HfTiRu2 (Fm-3m)

HfTiRu2 was built from ZrTiRu2 (Fm-3m) by replacing Zr by Hf.

Structure relaxed by r2SCAN in our DFT code. Also run on that structure: RPA@r2SCAN (VASP). Relaxed separately: the hybrid HSE06 (our DFT code) and PBEsol (VASP).

Computing times, on virtual CPUs of a shared Intel Xeon server
Method | k-points | One run
r2SCAN (our DFT code) | 11×11×11 | 69 s on 1 CPU
r2SCAN (GPAW) | 11×11×11 | not given
PBEsol (VASP) | 11×11×11 | not given
OFR2 (VASP) | 11×11×11 | not given
TPSS (VASP) | 11×11×11 | not given
HSE06 (our DFT code) | 9×9×9 | 66 s on 6 CPUs
HISS (our DFT code) | 9×9×9 | 75 s on 6 CPUs
RPA@r2SCAN (VASP) | n/a | not given
One run is the wall time to compute the 4-atom cell from scratch, at fixed geometry with those k-points, plus any analysis of its bands, orbitals and charges, which differs between methods. The RPA's time for a cell covers about twenty starts of its program, on the primitive cell and several k-meshes, which count as one run.

The RPA's numerical error is about 5 meV per atom in a crystal with a clear gap and 15 in one without, or at times three times that, so it doesn't resolve smaller differences. The Fermi velocity is from interpolated bands, which at times puts it 10 to 20% too low. HSE06 tends to make a metal's bands too wide and its moments too large, so a GGA is often nearer to measurement. The density of states is a broadened average over interpolated bands, and can be 20% or more from the value at the Fermi level itself.

Cubic, Fm-3m (No. 225), with a = 6.306 Å
Ti 4b (0, 0, 1/2)
Hf 4a (0, 0, 0)
Ru 8c (1/4, 1/4, 1/4)

Property | r2SCAN | HSE06 | PBEsol | RPA@r2SCAN
Formation energy (eV/atom) | −0.823 | −0.969 | −0.742 | −0.779
Volume per atom (Å³) | 15.67 | 15.58 | 15.31 | n/a
Bulk modulus (GPa) | n/a | 222 | 222 | n/a
Density of states at E_F (states/eV per atom) | 0.19 | 0.16 | 0.22 | n/a
Shear modulus (GPa) | n/a | 117 | 106 | n/a
Debye temperature from elasticity (K) | n/a | 424 | 403 | n/a
Highest phonon at Γ (cm⁻¹) | 234 | 232 | 236 | n/a
Mean Fermi velocity (10⁵ m/s) | 5.2 | 5.2 | 4.7 | n/a

It has no band gap in r2SCAN, and the states at the Fermi level are mainly Ti d and Ru d. It has none in HSE06 or HISS either. With 14×14×14 k-points in place of 11×11×11, r2SCAN gives a mean Fermi velocity of 4.6 × 10⁵ m/s.

At 0 K, r2SCAN finds no imaginary vibration at the zone centre.